Relaxed structures: Al2NbVO8

Biaxial strain was applied to Al2NbVO8 in the (001) plane. Positive strain is tensile. The atoms and the rest of the lattice relaxed, so that the only stress is the imposed one.

Al2NbVO8 (Pmma), relaxed in HSE06 (VASP):
{"group": "Pmma", "cell": {"a": 5.805, "b": 5.791, "c": 8.188}, "sites": [["Al", "2e", 0.25, 0, 0.3664], ["Al", "2f", 0.25, 0.5, 0.114], ["Nb", "2f", 0.25, 0.5, 0.6287], ["O", "4i", 0.0085, 0, 0.7559], ["O", "4j", 0.0064, 0.5, 0.2407], ["O", "4k", 0.25, 0.2428, 0.9927], ["O", "4k", 0.25, 0.2466, 0.4935], ["V", "2e", 0.25, 0, 0.8754]]}

Al2NbVO8 (Pmma), relaxed in PBEsol (VASP):
{"group": "Pmma", "cell": {"a": 5.822, "b": 5.81, "c": 8.206}, "sites": [["Al", "2e", 0.25, 0, 0.3663], ["Al", "2f", 0.25, 0.5, 0.1135], ["Nb", "2f", 0.25, 0.5, 0.6286], ["O", "4i", 0.0078, 0, 0.7551], ["O", "4j", 0.0066, 0.5, 0.2402], ["O", "4k", 0.25, 0.2432, 0.9934], ["O", "4k", 0.25, 0.2463, 0.4933], ["V", "2e", 0.25, 0, 0.8751]]}

Al2NbVO8 (Pmma), relaxed in r2SCAN (VASP):
{"group": "Pmma", "cell": {"a": 5.815, "b": 5.801, "c": 8.217}, "sites": [["Al", "2e", 0.25, 0, 0.3664], ["Al", "2f", 0.25, 0.5, 0.114], ["Nb", "2f", 0.25, 0.5, 0.6287], ["O", "4i", 0.0073, 0, 0.755], ["O", "4j", 0.007, 0.5, 0.2399], ["O", "4k", 0.25, 0.2438, 0.9937], ["O", "4k", 0.25, 0.2459, 0.4928], ["V", "2e", 0.25, 0, 0.8754]]}

Al2NbVO8 (Pmma), -1.2% biaxial strain in the (001) plane, relaxed in HSE06 (VASP):
{"group": "Pmma", "cell": {"a": 5.735, "b": 5.722, "c": 8.347}, "sites": [["Al", "2e", 0.25, 0, 0.3665], ["Al", "2f", 0.25, 0.5, 0.1145], ["Nb", "2f", 0.25, 0.5, 0.6285], ["O", "4i", 0.0076, 0, 0.7566], ["O", "4j", 0.0071, 0.5, 0.2415], ["O", "4k", 0.25, 0.2438, 0.9922], ["O", "4k", 0.25, 0.2459, 0.494], ["V", "2e", 0.25, 0, 0.8756]]}

Al2NbVO8 (Pmma), -1.2% biaxial strain in the (001) plane, relaxed in PBEsol (VASP):
{"group": "Pmma", "cell": {"a": 5.756, "b": 5.744, "c": 8.363}, "sites": [["Al", "2e", 0.25, 0, 0.3664], ["Al", "2f", 0.25, 0.5, 0.1142], ["Nb", "2f", 0.25, 0.5, 0.6284], ["O", "4i", 0.0067, 0, 0.7561], ["O", "4j", 0.0075, 0.5, 0.2414], ["O", "4k", 0.25, 0.2445, 0.9926], ["O", "4k", 0.25, 0.2454, 0.4939], ["V", "2e", 0.25, 0, 0.8754]]}

Al2NbVO8 (Pmma), -1.2% biaxial strain in the (001) plane, relaxed in r2SCAN (VASP):
{"group": "Pmma", "cell": {"a": 5.75, "b": 5.737, "c": 8.364}, "sites": [["Al", "2e", 0.25, 0, 0.3665], ["Al", "2f", 0.25, 0.5, 0.1145], ["Nb", "2f", 0.25, 0.5, 0.6284], ["O", "4i", 0.0064, 0, 0.7559], ["O", "4j", 0.0078, 0.5, 0.241], ["O", "4k", 0.25, 0.245, 0.993], ["O", "4k", 0.25, 0.2451, 0.4934], ["V", "2e", 0.25, 0, 0.8756]]}

Al2NbVO8 (Pmma), +1.2% biaxial strain in the (001) plane, relaxed in HSE06 (VASP):
{"group": "Pmma", "cell": {"a": 5.874, "b": 5.861, "c": 8.026}, "sites": [["Al", "2e", 0.25, 0, 0.3663], ["Al", "2f", 0.25, 0.5, 0.1133], ["Nb", "2f", 0.25, 0.5, 0.6289], ["O", "4i", 0.0098, 0, 0.7545], ["O", "4j", 0.0055, 0.5, 0.2394], ["O", "4k", 0.25, 0.2413, 0.9938], ["O", "4k", 0.25, 0.2475, 0.4929], ["V", "2e", 0.25, 0, 0.8751]]}

Al2NbVO8 (Pmma), +1.2% biaxial strain in the (001) plane, relaxed in PBEsol (VASP):
{"group": "Pmma", "cell": {"a": 5.896, "b": 5.883, "c": 8.024}, "sites": [["Al", "2e", 0.25, 0, 0.3661], ["Al", "2f", 0.25, 0.5, 0.1127], ["Nb", "2f", 0.25, 0.5, 0.6289], ["O", "4i", 0.009, 0, 0.7537], ["O", "4j", 0.0055, 0.5, 0.2387], ["O", "4k", 0.25, 0.2417, 0.9944], ["O", "4k", 0.25, 0.2473, 0.4925], ["V", "2e", 0.25, 0, 0.8748]]}

Al2NbVO8 (Pmma), +1.2% biaxial strain in the (001) plane, relaxed in r2SCAN (VASP):
{"group": "Pmma", "cell": {"a": 5.89, "b": 5.876, "c": 8.036}, "sites": [["Al", "2e", 0.25, 0, 0.3662], ["Al", "2f", 0.25, 0.5, 0.1134], ["Nb", "2f", 0.25, 0.5, 0.6289], ["O", "4i", 0.0083, 0, 0.754], ["O", "4j", 0.0064, 0.5, 0.239], ["O", "4k", 0.25, 0.2427, 0.9944], ["O", "4k", 0.25, 0.2465, 0.4924], ["V", "2e", 0.25, 0, 0.8751]]}

Al2NbVO8 (Pmma), +2.4% biaxial strain in the (001) plane, relaxed in HSE06 (VASP):
{"group": "Pmma", "cell": {"a": 5.944, "b": 5.93, "c": 7.855}, "sites": [["Al", "2e", 0.25, 0, 0.366], ["Al", "2f", 0.25, 0.5, 0.1127], ["Nb", "2f", 0.25, 0.5, 0.629], ["O", "4i", 0.011, 0, 0.7533], ["O", "4j", 0.0043, 0.5, 0.238], ["O", "4k", 0.25, 0.2398, 0.9951], ["O", "4k", 0.25, 0.2485, 0.4918], ["V", "2e", 0.25, 0, 0.8749]]}

Al2NbVO8 (Pmma), +2.4% biaxial strain in the (001) plane, relaxed in PBEsol (VASP):
{"group": "Pmma", "cell": {"a": 5.966, "b": 5.953, "c": 7.845}, "sites": [["Al", "2e", 0.25, 0, 0.3657], ["Al", "2f", 0.25, 0.5, 0.1119], ["Nb", "2f", 0.25, 0.5, 0.6291], ["O", "4i", 0.0102, 0, 0.7522], ["O", "4j", 0.0043, 0.5, 0.237], ["O", "4k", 0.25, 0.2402, 0.9957], ["O", "4k", 0.25, 0.2484, 0.4913], ["V", "2e", 0.25, 0, 0.8744]]}

Al2NbVO8 (Pmma), +2.4% biaxial strain in the (001) plane, relaxed in r2SCAN (VASP):
{"group": "Pmma", "cell": {"a": 5.96, "b": 5.946, "c": 7.863}, "sites": [["Al", "2e", 0.25, 0, 0.3659], ["Al", "2f", 0.25, 0.5, 0.1127], ["Nb", "2f", 0.25, 0.5, 0.6289], ["O", "4i", 0.0094, 0, 0.7527], ["O", "4j", 0.0055, 0.5, 0.2377], ["O", "4k", 0.25, 0.2414, 0.9954], ["O", "4k", 0.25, 0.2474, 0.4914], ["V", "2e", 0.25, 0, 0.8748]]}

Al2NbVO8 (Pmma), +2.4% biaxial strain in the (001) plane, other dimensions held, relaxed in HSE06 (VASP):
{"group": "Pmma", "cell": {"a": 5.944, "b": 5.93, "c": 8.189}, "sites": [["Al", "2e", 0.25, 0, 0.3673], ["Al", "2f", 0.25, 0.5, 0.1145], ["Nb", "2f", 0.25, 0.5, 0.6289], ["O", "4i", 0.0107, 0, 0.7554], ["O", "4j", 0.0046, 0.5, 0.2407], ["O", "4k", 0.25, 0.2407, 0.9929], ["O", "4k", 0.25, 0.2484, 0.494], ["V", "2e", 0.25, 0, 0.8753]]}

Al2NbVO8 (Pmma), +2.4% biaxial strain in the (001) plane, other dimensions held, relaxed in PBEsol (VASP):
{"group": "Pmma", "cell": {"a": 5.966, "b": 5.953, "c": 8.196}, "sites": [["Al", "2e", 0.25, 0, 0.3671], ["Al", "2f", 0.25, 0.5, 0.1139], ["Nb", "2f", 0.25, 0.5, 0.6289], ["O", "4i", 0.0096, 0, 0.7548], ["O", "4j", 0.005, 0.5, 0.2403], ["O", "4k", 0.25, 0.2415, 0.9932], ["O", "4k", 0.25, 0.2479, 0.4939], ["V", "2e", 0.25, 0, 0.8749]]}

Al2NbVO8 (Pmma), +2.4% biaxial strain in the (001) plane, other dimensions held, relaxed in r2SCAN (VASP):
{"group": "Pmma", "cell": {"a": 5.96, "b": 5.946, "c": 8.202}, "sites": [["Al", "2e", 0.25, 0, 0.3672], ["Al", "2f", 0.25, 0.5, 0.1145], ["Nb", "2f", 0.25, 0.5, 0.6288], ["O", "4i", 0.009, 0, 0.7549], ["O", "4j", 0.0058, 0.5, 0.2404], ["O", "4k", 0.25, 0.2424, 0.9935], ["O", "4k", 0.25, 0.2472, 0.4936], ["V", "2e", 0.25, 0, 0.8752]]}
